Relaxed structures: TaMnRuAl

Biaxial strain was applied to TaMnRuAl in the (001) plane. Positive strain is tensile. The atoms and the rest of the lattice relaxed, so that the only stress is the imposed one.

TaMnRuAl (F-43m), -0.5% biaxial strain in the (001) plane, spin-polarized, relaxed in LDA (GPAW):
{"group": "I-4m2", "cell": {"a": 4.213, "c": 6.016}, "sites": [["Al", "2b", 0, 0, 0.5], ["Mn", "2c", 0, 0.5, 0.25], ["Ru", "2d", 0, 0.5, 0.75], ["Ta", "2a", 0, 0, 0]]}

TaMnRuAl (F-43m), -1% biaxial strain in the (001) plane, spin-polarized, relaxed in LDA (GPAW):
{"group": "I-4m2", "cell": {"a": 4.192, "c": 6.046}, "sites": [["Al", "2b", 0, 0, 0.5], ["Mn", "2c", 0, 0.5, 0.25], ["Ru", "2d", 0, 0.5, 0.75], ["Ta", "2a", 0, 0, 0]]}

TaMnRuAl (F-43m), -1.5% biaxial strain in the (001) plane, spin-polarized, relaxed in LDA (GPAW):
{"group": "I-4m2", "cell": {"a": 4.17, "c": 6.076}, "sites": [["Al", "2b", 0, 0, 0.5], ["Mn", "2c", 0, 0.5, 0.25], ["Ru", "2d", 0, 0.5, 0.75], ["Ta", "2a", 0, 0, 0]]}

TaMnRuAl (F-43m), -1.5% biaxial strain in the (001) plane, other dimensions held, spin-polarized, relaxed in LDA (GPAW):
{"group": "I-4m2", "cell": {"a": 4.17, "c": 5.988}, "sites": [["Al", "2b", 0, 0, 0.5], ["Mn", "2c", 0, 0.5, 0.25], ["Ru", "2d", 0, 0.5, 0.75], ["Ta", "2a", 0, 0, 0]]}
